Relaxed structures: WRu8

Shear strain was applied to WRu8 between [001] and [110]. The strain is the decrease of the right angle between them, in hundredths of a radian. Indices refer to the conventional cell of the ordered crystal (I4/mmm). On the cubic axes of the simpler crystal in which Ru and W aren't told apart, [001] is of the type <100> and [110] is of the type <100>. Only the atoms relaxed in the strained cells.

WRu8 (I4/mmm), +1.5% shear strain between [001] and [110], relaxed in r2SCAN:
{"group": "C2/m", "cell": {"a": 3.801, "b": 11.44, "c": 6.0, "beta": 107.6}, "sites": [["Ru", "4g", 0, 0.3314, 0], ["Ru", "4i", 0.1706, 0.5, 0.3373], ["Ru", "8j", 0.1678, 0.1673, 0.3346], ["W", "2a", 0, 0, 0]]}

WRu8 (I4/mmm), +1.5% shear strain between [001] and [110], relaxed in PBEsol:
{"group": "C2/m", "cell": {"a": 3.785, "b": 11.389, "c": 5.974, "beta": 107.61}, "sites": [["Ru", "4g", 0, 0.3315, 0], ["Ru", "4i", 0.17, 0.5, 0.337], ["Ru", "8j", 0.1679, 0.1674, 0.3347], ["W", "2a", 0, 0, 0]]}

WRu8 (I4/mmm), +1.5% shear strain between [001] and [110], relaxed in HSE06:
{"group": "C2/m", "cell": {"a": 3.777, "b": 11.365, "c": 5.961, "beta": 107.61}, "sites": [["Ru", "4g", 0, 0.3302, 0], ["Ru", "4i", 0.1736, 0.5, 0.3398], ["Ru", "8j", 0.168, 0.1674, 0.3347], ["W", "2a", 0, 0, 0]]}

WRu8 (I4/mmm), +3% shear strain between [001] and [110], relaxed in r2SCAN:
{"group": "C2/m", "cell": {"a": 3.801, "b": 11.44, "c": 5.974, "beta": 106.82}, "sites": [["Ru", "4g", 0, 0.3313, 0], ["Ru", "4i", 0.1728, 0.5, 0.3376], ["Ru", "8j", 0.1684, 0.1673, 0.3346], ["W", "2a", 0, 0, 0]]}

WRu8 (I4/mmm), +3% shear strain between [001] and [110], relaxed in PBEsol:
{"group": "C2/m", "cell": {"a": 3.786, "b": 11.389, "c": 5.948, "beta": 106.83}, "sites": [["Ru", "4g", 0, 0.3315, 0], ["Ru", "4i", 0.1716, 0.5, 0.3372], ["Ru", "8j", 0.1684, 0.1674, 0.3347], ["W", "2a", 0, 0, 0]]}

WRu8 (I4/mmm), +3% shear strain between [001] and [110], relaxed in HSE06:
{"group": "C2/m", "cell": {"a": 3.778, "b": 11.365, "c": 5.935, "beta": 106.83}, "sites": [["Ru", "4g", 0, 0.3302, 0], ["Ru", "4i", 0.1779, 0.5, 0.3404], ["Ru", "8j", 0.1684, 0.1674, 0.3346], ["W", "2a", 0, 0, 0]]}

WRu8 (I4/mmm), +4.5% shear strain between [001] and [110], relaxed in r2SCAN:
{"group": "C2/m", "cell": {"a": 3.801, "b": 11.44, "c": 5.947, "beta": 106.04}, "sites": [["Ru", "4g", 0, 0.3313, 0], ["Ru", "4i", 0.1752, 0.5, 0.338], ["Ru", "8j", 0.1689, 0.1674, 0.3346], ["W", "2a", 0, 0, 0]]}

WRu8 (I4/mmm), +4.5% shear strain between [001] and [110], relaxed in PBEsol:
{"group": "C2/m", "cell": {"a": 3.786, "b": 11.389, "c": 5.921, "beta": 106.05}, "sites": [["Ru", "4g", 0, 0.3314, 0], ["Ru", "4i", 0.1733, 0.5, 0.3374], ["Ru", "8j", 0.169, 0.1674, 0.3347], ["W", "2a", 0, 0, 0]]}

WRu8 (I4/mmm), +4.5% shear strain between [001] and [110], relaxed in HSE06:
{"group": "C2/m", "cell": {"a": 3.778, "b": 11.365, "c": 5.909, "beta": 106.05}, "sites": [["Ru", "4g", 0, 0.3302, 0], ["Ru", "4i", 0.1826, 0.5, 0.3415], ["Ru", "8j", 0.1688, 0.1674, 0.3345], ["W", "2a", 0, 0, 0]]}
